Relaxed structures: PtNi3GeSi3

In PtNi3GeSi3, every Ni atom was replaced by Co, Ru, Pd or Ir. Each began in the structure of PtNi3GeSi3, and the atoms and the lattice relaxed within its symmetry.

PtNi3GeSi3 (Pm), relaxed in PBEsol (VASP):
{"group": "Pm", "cell": {"a": 5.277, "b": 3.434, "c": 5.712, "beta": 90.11}, "sites": [["Ge", "1a", 0.1762, 0, 0.6025], ["Ni", "1a", 0.0048, 0, 0.1823], ["Ni", "1b", 0.5032, 0.5, 0.6961], ["Ni", "1b", 0.9793, 0.5, 0.8176], ["Pt", "1a", 0.5097, 0, 0.3063], ["Si", "1a", 0.6865, 0, 0.9063], ["Si", "1b", 0.3083, 0.5, 0.0681], ["Si", "1b", 0.8319, 0.5, 0.4208]]}

PtCo3GeSi3 (Pm), relaxed in PBEsol (VASP):
{"group": "Pm", "cell": {"a": 5.258, "b": 3.216, "c": 5.952, "beta": 90.35}, "sites": [["Co", "1a", 0.0025, 0, 0.8057], ["Co", "1b", 0.5011, 0.5, 0.2949], ["Co", "1b", 0.9853, 0.5, 0.1934], ["Ge", "1a", 0.1813, 0, 0.4118], ["Pt", "1a", 0.5079, 0, 0.702], ["Si", "1a", 0.6918, 0, 0.0834], ["Si", "1b", 0.2997, 0.5, 0.9458], ["Si", "1b", 0.8303, 0.5, 0.563]]}

PtRu3GeSi3 (Pm), relaxed in PBEsol (VASP):
{"group": "Pm", "cell": {"a": 5.732, "b": 3.042, "c": 6.385, "beta": 90.72}, "sites": [["Ge", "1a", 0.1865, 0, 0.4413], ["Pt", "1a", 0.5107, 0, 0.709], ["Ru", "1a", 0.0049, 0, 0.8035], ["Ru", "1b", 0.4963, 0.5, 0.2945], ["Ru", "1b", 0.9879, 0.5, 0.1898], ["Si", "1a", 0.6881, 0, 0.0627], ["Si", "1b", 0.3077, 0.5, 0.9504], ["Si", "1b", 0.8178, 0.5, 0.5487]]}

PtPd3GeSi3 (Pm), relaxed in PBEsol (VASP):
{"group": "Pm", "cell": {"a": 5.591, "b": 3.527, "c": 6.069, "beta": 90.17}, "sites": [["Ge", "1a", 0.1772, 0, 0.5799], ["Pd", "1a", 0.0036, 0, 0.1857], ["Pd", "1b", 0.5023, 0.5, 0.6958], ["Pd", "1b", 0.9903, 0.5, 0.8173], ["Pt", "1a", 0.5084, 0, 0.3027], ["Si", "1a", 0.68, 0, 0.9222], ["Si", "1b", 0.3219, 0.5, 0.0778], ["Si", "1b", 0.8162, 0.5, 0.4186]]}

PtIr3GeSi3 (Pm), relaxed in PBEsol (VASP):
{"group": "Pm", "cell": {"a": 5.492, "b": 3.453, "c": 6.172, "beta": 90.43}, "sites": [["Ge", "1a", 0.1804, 0, 0.4238], ["Ir", "1a", 0.9976, 0, 0.7995], ["Ir", "1b", 0.5021, 0.5, 0.293], ["Ir", "1b", 0.9936, 0.5, 0.193], ["Pt", "1a", 0.5027, 0, 0.7109], ["Si", "1a", 0.6872, 0, 0.08], ["Si", "1b", 0.3119, 0.5, 0.9303], ["Si", "1b", 0.8245, 0.5, 0.5695]]}

PtRu3GeSi3 (Pm), held on the lattice of PtNi3GeSi3, relaxed in PBEsol (VASP):
{"group": "Pm", "cell": {"a": 5.277, "b": 3.433, "c": 5.712, "beta": 90.11}, "sites": [["Ge", "1a", 0.1677, 0, 0.5885], ["Pt", "1a", 0.5196, 0, 0.302], ["Ru", "1a", 0.0167, 0, 0.1857], ["Ru", "1b", 0.4858, 0.5, 0.694], ["Ru", "1b", 0.9753, 0.5, 0.8209], ["Si", "1a", 0.6725, 0, 0.9088], ["Si", "1b", 0.3273, 0.5, 0.0761], ["Si", "1b", 0.835, 0.5, 0.4241]]}
